Relaxed structures: Ga2SbAs

Biaxial strain was applied to Ga2SbAs in the (100) plane. Positive strain is tensile. Indices refer to the conventional cell of the ordered crystal (P-4m2). On the cubic axes of the simpler crystal in which As and Sb aren't told apart, (100) is of the type {110}. The atoms and the rest of the lattice relaxed, so that the only stress is the imposed one.

Ga2SbAs (P-4m2), -3% biaxial strain in the (100) plane, relaxed in LDA (GPAW):
{"group": "Pmm2", "cell": {"a": 4.012, "b": 4.225, "c": 16.933}, "sites": [["As", "1b", 0, 0.5, 0.5969], ["As", "1b", 0, 0.5, 0.9062], ["As", "1c", 0.5, 0, 0.7516], ["Ga", "1a", 0, 0, 0.3376], ["Ga", "1a", 0, 0, 0.6715], ["Ga", "1a", 0, 0, 0.9807], ["Ga", "1d", 0.5, 0.5, 0.159], ["Ga", "1d", 0.5, 0.5, 0.5163], ["Ga", "1d", 0.5, 0.5, 0.8259], ["Sb", "1b", 0, 0.5, 0.2514], ["Sb", "1c", 0.5, 0, 0.073], ["Sb", "1c", 0.5, 0, 0.4299]]}

Ga2SbAs (P-4m2), -1.5% biaxial strain in the (100) plane, relaxed in LDA (GPAW):
{"group": "Pmm2", "cell": {"a": 4.074, "b": 4.177, "c": 17.195}, "sites": [["As", "1b", 0, 0.5, 0.5957], ["As", "1b", 0, 0.5, 0.9056], ["As", "1c", 0.5, 0, 0.7507], ["Ga", "1a", 0, 0, 0.3384], ["Ga", "1a", 0, 0, 0.6721], ["Ga", "1a", 0, 0, 0.9821], ["Ga", "1d", 0.5, 0.5, 0.1601], ["Ga", "1d", 0.5, 0.5, 0.5166], ["Ga", "1d", 0.5, 0.5, 0.8268], ["Sb", "1b", 0, 0.5, 0.2506], ["Sb", "1c", 0.5, 0, 0.0726], ["Sb", "1c", 0.5, 0, 0.4287]]}

Ga2SbAs (P-4m2), +1.5% biaxial strain in the (100) plane, relaxed in LDA (GPAW):
{"group": "Pmm2", "cell": {"a": 4.102, "b": 4.198, "c": 17.719}, "sites": [["As", "1b", 0, 0.5, 0.2505], ["As", "1c", 0.5, 0, 0.0951], ["As", "1c", 0.5, 0, 0.4059], ["Ga", "1a", 0, 0, 0.0162], ["Ga", "1a", 0, 0, 0.3271], ["Ga", "1a", 0, 0, 0.6604], ["Ga", "1d", 0.5, 0.5, 0.1719], ["Ga", "1d", 0.5, 0.5, 0.4827], ["Ga", "1d", 0.5, 0.5, 0.8383], ["Sb", "1b", 0, 0.5, 0.5729], ["Sb", "1b", 0, 0.5, 0.9283], ["Sb", "1c", 0.5, 0, 0.7506]]}

Ga2SbAs (P-4m2), +3% biaxial strain in the (100) plane, relaxed in LDA (GPAW):
{"group": "Pmm2", "cell": {"a": 4.071, "b": 4.26, "c": 17.981}, "sites": [["As", "1b", 0, 0.5, 0.251], ["As", "1c", 0.5, 0, 0.0953], ["As", "1c", 0.5, 0, 0.4065], ["Ga", "1a", 0, 0, 0.0155], ["Ga", "1a", 0, 0, 0.3268], ["Ga", "1a", 0, 0, 0.6599], ["Ga", "1d", 0.5, 0.5, 0.1715], ["Ga", "1d", 0.5, 0.5, 0.4825], ["Ga", "1d", 0.5, 0.5, 0.8377], ["Sb", "1b", 0, 0.5, 0.5736], ["Sb", "1b", 0, 0.5, 0.9286], ["Sb", "1c", 0.5, 0, 0.7511]]}

Ga2SbAs (P-4m2), +3% biaxial strain in the (100) plane, other dimensions held, relaxed in LDA (GPAW):
{"group": "Pmm2", "cell": {"a": 4.136, "b": 4.26, "c": 17.981}, "sites": [["As", "1b", 0, 0.5, 0.2506], ["As", "1c", 0.5, 0, 0.095], ["As", "1c", 0.5, 0, 0.4062], ["Ga", "1a", 0, 0, 0.0158], ["Ga", "1a", 0, 0, 0.3271], ["Ga", "1a", 0, 0, 0.6604], ["Ga", "1d", 0.5, 0.5, 0.1718], ["Ga", "1d", 0.5, 0.5, 0.4829], ["Ga", "1d", 0.5, 0.5, 0.8382], ["Sb", "1b", 0, 0.5, 0.5732], ["Sb", "1b", 0, 0.5, 0.9282], ["Sb", "1c", 0.5, 0, 0.7507]]}
